Computed properties of Zr2V2C3 (R3m)

This crystal was built from Ta2V2C3 (R3m; itself made from Ta4C3 by substitution) by replacing Ta by Zr.

The geometry is from r2SCAN (VASP, 520 eV cutoff) under symmetry constraints. Values from PBEsol (VASP) and the machine-learned potential PET-OMAD-S follow a separate relaxation.

Computing times, on virtual CPUs of a shared Intel Xeon server
Method | k-points | One run
r2SCAN (VASP) | 14×14×14 | 4.5 min on 8 CPUs
PBEsol (VASP) | 14×14×14 | 2.1 min on 6 CPUs
SCAN+rVV10 (VASP) | 14×14×14 | 6.3 min on 4 CPUs
PET-OMAD-S | n/a | under 1 s on 1 CPU
One run is the wall time to compute the 7-atom cell from scratch, at fixed geometry with those k-points, plus any analysis of its bands, orbitals and charges, which differs between methods.

The formation energy's elemental references include diamond-cubic C. The density of states is a broadened average over interpolated bands, and can be 20% or more from the value at the Fermi level itself.

The crystal is trigonal (R3m). Its primitive cell in POSCAR format:
Zr2V2C3
1.0
1.5752 2.7283 0
-1.5752 2.7283 0
0 -1.8189 10.0012
C V Zr
3 2 2
Direct
0.5015 0.5015 0.5045
0.0096 0.0096 0.0289
0.9107 0.9107 0.7321
0.3716 0.3716 0.1149
0.2068 0.2068 0.6205
0.6225 0.6225 0.8676
0.7922 0.7922 0.3765

Property | r2SCAN | PBEsol | PET-OMAD-S
Formation energy (eV/atom) | −0.630 | −0.552 | −0.568
Volume per atom (Å³) | 12.28 | 11.96 | 11.91
Bulk modulus (GPa) | n/a | n/a | 183
Density of states at E_F (states/eV per atom) | 0.47 | 0.55 | n/a

It has no band gap in r2SCAN, and the states at the Fermi level are mainly V d and Zr d.

At 0 K, PET-OMAD-S finds no imaginary vibration in a supercell of 28 atoms.